Ga3Al3As5Sb (P3m1)

The starting structure is that of GaAs (P6_3mc), with 1/6 of the As replaced by Sb and 1/2 of the Ga replaced by Al in one ordered arrangement.

How was it computed?
Quantum ESPRESSO relaxed the cell in PBE, with GBRV 1.5 ultrasoft PBE pseudopotentials, cutoffs of 50 Ry for the orbitals and 400 Ry for the density, and Gaussian smearing of 0.1 eV. That geometry also served for the hybrid HSE06 (VASP) and r2SCAN+D3(BJ) (VASP). A copy was also relaxed with the machine-learned potential PET-OMat-S.

Computing times, on virtual CPUs of a shared server
Method | k-points | One run
PBE (Quantum ESPRESSO) | 7×7×1 | 2.7 min on 6 CPUs
r2SCAN+D3(BJ) (VASP) | 7×7×1 | not given
HSE06 (VASP) | 4×4×1 | not given
PET-OMat-S | n/a | under 1 s on 1 CPU
One run is the wall time to compute the 12-atom cell from scratch, at fixed geometry with those k-points, plus any analysis of its bands, orbitals and charges, which differs between methods.

Where are the atoms?
The crystal is trigonal (P3m1). Its primitive cell in fractional coordinates:
a, b, c = 4.106, 4.106, 20.32 Å; α, β, γ = 90°, 90°, 120°
Al 0.6667 0.3333 0.328
Al 0.6667 0.3333 0.6762
Al 0 0 0.8381
Ga 0 0 0.1652
Ga 0 0 0.4914
Ga 0.6667 0.3333 0.0017
As 0.6667 0.3333 0.1248
As 0 0 0.2887
As 0.6667 0.3333 0.4511
As 0.6667 0.3333 0.7985
As 0 0 0.9608
Sb 0 0 0.6234

What does the calculation predict?
Property | Method and value
Band gap (eV) | PBE gives 0.00, HSE06 gives 0.56, r2SCAN+D3(BJ) gives 0.14
Formation energy (eV/atom) | PBE gives −0.338, PET-OMat-S gives −0.330
Volume per atom (Å³) | PBE gives 24.73, PET-OMat-S gives 24.74
Bulk modulus (GPa) | PET-OMat-S gives 59

It has no band gap in PBE.

What is known of its stability?
At 0 K, PET-OMat-S finds no imaginary vibration in a supercell of 48 atoms.